Relaxed structures: BaAg2S2

Films of BaAg2S2 with (11-20) faces were cut to different thicknesses. Each has the bulk's composition, and bare surfaces. The in-plane lattice was held at the bulk's, and all atoms relaxed.

The (11-20) surface of BaAg2S2 (P-3m1), 4.3 Å film, relaxed in PBEsol (VASP):
10
Lattice="7.1506 0 0 0 7.4699 0 0 0 15.1565" pbc="T T F"
S 5.407 1.165 6.484
Ba 0 3.735 6.457
S 1.744 6.305 6.484
Ag 2.664 1.017 7.047
Ag 4.486 6.453 7.047
Ag 4.486 2.718 8.109
Ag 2.664 4.752 8.109
Ba 0 0 8.699
S 1.744 2.57 8.672
S 5.407 4.9 8.672

The (11-20) surface of BaAg2S2 (P-3m1), 6.5 Å film, relaxed in PBEsol (VASP):
15
Lattice="7.1506 0 0 0 7.4699 0 0 0 17.3129" pbc="T T F"
Ba 0 3.735 6.357
S 5.253 1.23 6.463
S 1.898 6.24 6.463
Ag 2.811 1.13 7.088
Ag 4.34 6.34 7.088
Ba 0 0 8.656
Ag 4.809 2.436 8.656
S 1.625 2.635 8.656
S 5.525 4.835 8.656
Ag 2.341 5.034 8.656
Ag 2.811 1.13 10.225
Ag 4.34 6.34 10.225
S 5.253 1.23 10.85
S 1.898 6.24 10.85
Ba 0 3.735 10.956

The (11-20) surface of BaAg2S2 (P-3m1), 8.6 Å film, relaxed in PBEsol (VASP):
20
Lattice="7.1506 0 0 0 7.4699 0 0 0 19.4694" pbc="T T F"
S 5.253 1.269 6.484
Ba 0 3.735 6.455
S 1.897 6.201 6.484
Ag 2.757 1.074 6.985
Ag 4.394 6.395 6.985
Ba 0 0 8.545
S 1.785 2.589 8.642
S 5.365 4.881 8.642
Ag 4.595 2.438 8.687
Ag 2.555 5.032 8.687
S 5.365 1.146 10.828
Ag 2.555 1.297 10.783
Ag 4.595 6.173 10.783
S 1.785 6.324 10.828
Ba 0 3.735 10.924
Ag 4.394 2.661 12.484
Ag 2.757 4.809 12.484
Ba 0 0 13.015
S 1.897 2.466 12.986
S 5.253 5.004 12.986
